Crystal record: RbHg2BO3F2 (R32)

This crystal was derived from CsBe2BO3F2 (R32) by replacing Cs by Rb, then replacing Be by Hg.

How was it computed?
VASP relaxed the cell in PBE, with PBE PAW potentials (B, O, F, Rb_sv, Hg), a 520 eV cutoff, Gaussian smearing of 0.02 eV. That geometry also served for the hybrid HSE06@PBE (GPAW). A copy was also relaxed with the machine-learned potential SevenNet-l3i5.

Computing times, on virtual CPUs of a shared server
Method | k-points | One run
PBE (VASP) | 7×7×7 | not given
mBJ (VASP) | 7×7×7 | not given
HSE06@PBE (GPAW) | 4×4×4 | 11 min on 8 CPUs
SevenNet-l3i5 | n/a | under 1 s on 1 CPU
One run is the wall time to compute the 9-atom cell from scratch, at fixed geometry with those k-points, plus any analysis of its bands, orbitals and charges, which differs between methods.

A machine-learned potential finds that this structure, once disturbed, distorts and gains at least 23 meV per atom. The HSE06@PBE k-mesh misses a band edge, which was reached by a step of 0.12 eV along the PBE bands. Spin-orbit coupling is left out of the properties listed below, though the crystal holds Hg. In PBE, the valence edge lies off the points of symmetry and was only roughly located, which at times puts the hole mass 10% or more off.

What does the calculation predict?
Property | Method and value
Band gap (eV) | PBE gives 0.96, HSE06@PBE gives 2.47
Formation energy (eV/atom) | PBE gives −1.527, SevenNet-l3i5 gives −1.553
Volume per atom (Å³) | PBE gives 22.19, SevenNet-l3i5 gives 21.39
Harmonic-mean electron mass (m_e) | PBE gives 0.501
Harmonic-mean hole mass (m_e) | PBE gives 2.24

In PBE the gap is indirect; the valence edge is mainly O p. mBJ in the program VASP disagrees on the harmonic-mean electron mass, giving 0.774 m_e.

What is known of its stability?
At 0 K, SevenNet-l3i5 finds it unstable, with imaginary vibration at the zone centre (down to 48i cm⁻¹).

Where are the atoms?
Trigonal, R32 (No. 155, hexagonal axes), with a = 5.252 Å, c = 25.082 Å
Hg 6c (0, 0, 0.2120)
B 3b (0, 0, 1/2)
O 9e (0, 0.7366, 1/2)
F 6c (0, 0, 0.2983)
Rb 3a (0, 0, 0)